Relaxed structures: V3Co

The amount of Ga in V3Co was varied, by putting it in place of one Co atom in cells of 32 and 16 atoms. In each cell the atoms and the lattice relaxed.

V3Co (Pm-3n), relaxed in PBEsol (GPAW):
{"group": "Pm-3n", "cell": {"a": 4.603}, "sites": [["Co", "2a", 0, 0, 0], ["V", "6d", 0, 0.25, 0.5]]}

Ga substituting for Co in V3Co (Pm-3n), 12.5% Ga, relaxed in PBEsol (GPAW):
{"group": "Im-3", "cell": {"a": 9.239}, "sites": [["Co", "6b", 0, 0, 0.5], ["Co", "8c", 0.25, 0.25, 0.25], ["Ga", "2a", 0, 0, 0], ["V", "24g", 0, 0.2507, 0.3758], ["V", "24g", 0, 0.2534, 0.1274]]}

Ga substituting for Co in V3Co (Pm-3n), 25% Ga, relaxed in PBEsol (GPAW):
{"group": "Fm-3", "cell": {"a": 9.273}, "sites": [["Co", "4b", 0, 0, 0.5], ["Co", "8c", 0.25, 0.25, 0.25], ["Ga", "4a", 0, 0, 0], ["V", "48h", 0, 0.2463, 0.3732]]}
